WTeCrMoO12 (P4)

This crystal was modelled from WMoO6 (P4cc; itself made from WO3 by substitution) by replacing 50% of the W by Te in an ordered pattern, then replacing 50% of the Mo by Cr in an ordered pattern.

Method
PBEsol: plane-wave DFT (our DFT code), gave the structure
HSE06: hybrid DFT (our DFT code), at the PBEsol geometry
PET-MAD-S 1.6: machine-learned potential, relaxed for itself

Computing times, on virtual CPUs of a shared Intel Xeon (Granite Rapids) server
Method | k-points | One run
PBEsol (our DFT code) | 6×6×4 | 2.3 min on 1 CPU
r2SCAN (VASP) | 6×6×4 | not given
HSE06 (our DFT code) | 4×4×2 | 3.8 min on 2 CPUs
PET-MAD-S 1.6 | n/a | under 1 s on 1 CPU
One run is the wall time to compute the 16-atom cell from scratch, at fixed geometry with those k-points, plus any analysis of its bands, orbitals and charges, which differs between methods.

A machine-learned potential finds that this structure, once disturbed, distorts and gains at least 9 meV per atom. The properties listed below are for a state with no moment on Cr. Spin-orbit coupling is left out of the properties listed below, though the crystal holds Te and W.

Structure
{"space_group": "P4 (No. 75)", "abc_angstrom": [5.115, 5.115, 7.698], "angles": [90, 90, 90], "sites": [["O", "4d", 0.181, 0.3145, 0.7558], ["O", "4d", 0.2995, 0.1809, 0.2551], ["O", "1a", 0, 0, 0.0092], ["O", "1b", 0.5, 0.5, 0.5065], ["O", "1a", 0, 0, 0.4945], ["O", "1b", 0.5, 0.5, 0.0035], ["Cr", "1a", 0, 0, 0.215], ["Mo", "1a", 0, 0, 0.7139], ["Te", "1b", 0.5, 0.5, 0.2559], ["W", "1b", 0.5, 0.5, 0.7578]]}

Properties
Band gap (eV): PBEsol gives 0.20, HSE06 gives 1.32
Formation energy (eV/atom): PBEsol gives −1.568
Volume per atom (Å³): PBEsol gives 12.59, PET-MAD-S 1.6 gives 12.62

The PBEsol gap is so narrow that the bands may be crossed or inverted.

Stability
At 0 K, PET-MAD-S 1.6 finds it unstable, with imaginary vibration at the zone centre (down to 139i cm⁻¹).